Relaxed structures: Ta2O5

Biaxial strain was applied to Ta2O5 in the (001) plane. Positive strain is tensile. The atoms and the rest of the lattice relaxed, so that the only stress is the imposed one.

Ta2O5 (C2/m), -0.5% biaxial strain in the (001) plane, relaxed in LDA (Quantum ESPRESSO):
{"group": "C2/m", "cell": {"a": 7.039, "b": 7.508, "c": 3.791, "beta": 114.04}, "sites": [["O", "2c", 0, 0, 0.5], ["O", "4f", 0.25, 0.25, 0.5], ["O", "4i", 0.1191, 0.5, 0.8434], ["Ta", "4i", 0.2144, 0.5, 0.3995]]}

Ta2O5 (C2/m), -1% biaxial strain in the (001) plane, relaxed in LDA (Quantum ESPRESSO):
{"group": "C2/m", "cell": {"a": 7.004, "b": 7.47, "c": 3.803, "beta": 113.73}, "sites": [["O", "2c", 0, 0, 0.5], ["O", "4f", 0.25, 0.25, 0.5], ["O", "4i", 0.1198, 0.5, 0.8429], ["Ta", "4i", 0.2133, 0.5, 0.3961]]}

Ta2O5 (C2/m), -1.5% biaxial strain in the (001) plane, relaxed in LDA (Quantum ESPRESSO):
{"group": "C2/m", "cell": {"a": 6.968, "b": 7.432, "c": 3.816, "beta": 113.4}, "sites": [["O", "2c", 0, 0, 0.5], ["O", "4f", 0.25, 0.25, 0.5], ["O", "4i", 0.1206, 0.5, 0.8424], ["Ta", "4i", 0.2122, 0.5, 0.3925]]}

Ta2O5 (C2/m), -1.5% biaxial strain in the (001) plane, other dimensions held, relaxed in LDA (Quantum ESPRESSO):
{"group": "C2/m", "cell": {"a": 6.968, "b": 7.432, "c": 3.768, "beta": 114.02}, "sites": [["O", "2c", 0, 0, 0.5], ["O", "4f", 0.25, 0.25, 0.5], ["O", "4i", 0.1197, 0.5, 0.8428], ["Ta", "4i", 0.2133, 0.5, 0.3985]]}
